Cubic Ag2HfTeO6 from first principles

The starting structure is a calculated one from the Alexandria database (agm004934534).

We optimised the atoms and lattice with plane-wave HSE06 in VASP, keeping the symmetry. For comparison we relaxed it with r2SCAN (VASP) and the machine-learned potential PET-OMat-S+D3(BJ).

Computing times, on virtual CPUs of a shared Intel Xeon server
Method | k-points | One run
HSE06 (VASP) | 3×3×3 | 4.7 min on 6 CPUs
r2SCAN (VASP) | 6×6×6 | 2.3 min on 1 CPU
TASK (VASP) | 6×6×6 | 2 min on 1 CPU
mBJ (VASP) | 6×6×6 | 2.9 min on 1 CPU
r2SCANh (VASP) | 3×3×3 | 3.9 min on 4 CPUs
G0W0@HSE06 (VASP) | 2×2×2 | 8 min on 8 CPUs
QSGW (VASP) | 2×2×2 | 30 min on 8 CPUs
PET-OMat-S+D3(BJ) | n/a | under 1 s on 1 CPU
One run is the wall time to compute the 10-atom cell from scratch, at fixed geometry with those k-points, plus any analysis of its bands, orbitals and charges, which differs between methods. Semilocal runs correct the energies, forces and stresses of HSE06 (VASP) for a coarse k-mesh, and a single run's time leaves them out.

A machine-learned potential finds that this structure, once disturbed, distorts and gains at least 39 meV per atom. Spin-orbit coupling is left out of the properties listed below, though the crystal holds Te. The HSE06 k-mesh is coarse, which can put its gap about 0.05 eV off.

The crystal is cubic (Fm-3m). Its primitive cell in JSON:
{"lattice_angstrom": [[0.0, 3.9532, 3.9532], [3.9532, 0.0, 3.9532], [3.9532, 3.9532, 0.0]], "species": ["O", "O", "O", "O", "O", "O", "Ag", "Ag", "Te", "Hf"], "fractional": [[0.7403, 0.2597, 0.2597], [0.2597, 0.7403, 0.7403], [0.2597, 0.7403, 0.2597], [0.7403, 0.2597, 0.7403], [0.2597, 0.2597, 0.7403], [0.7403, 0.7403, 0.2597], [0.25, 0.25, 0.25], [0.75, 0.75, 0.75], [0.5, 0.5, 0.5], [0.0, 0.0, 0.0]]}

Band gap (eV): HSE06 gives 3.38, r2SCAN gives 2.20
Formation energy (eV/atom): HSE06 gives −1.533, r2SCAN gives −1.660
Volume per atom (Å³): HSE06 gives 12.36, r2SCAN gives 12.37, PET-OMat-S+D3(BJ) gives 12.62
Bulk modulus (GPa): PET-OMat-S+D3(BJ) gives 179

In HSE06 the gap is indirect; the conduction edge is mainly Ag s and O s. QSGW tends to overestimate gaps. The self-consistent QSGW in the program VASP gives a band gap of 4.23 eV.

At 0 K, PET-OMat-S+D3(BJ) finds it unstable, with imaginary vibration at the zone centre (down to 171i cm⁻¹).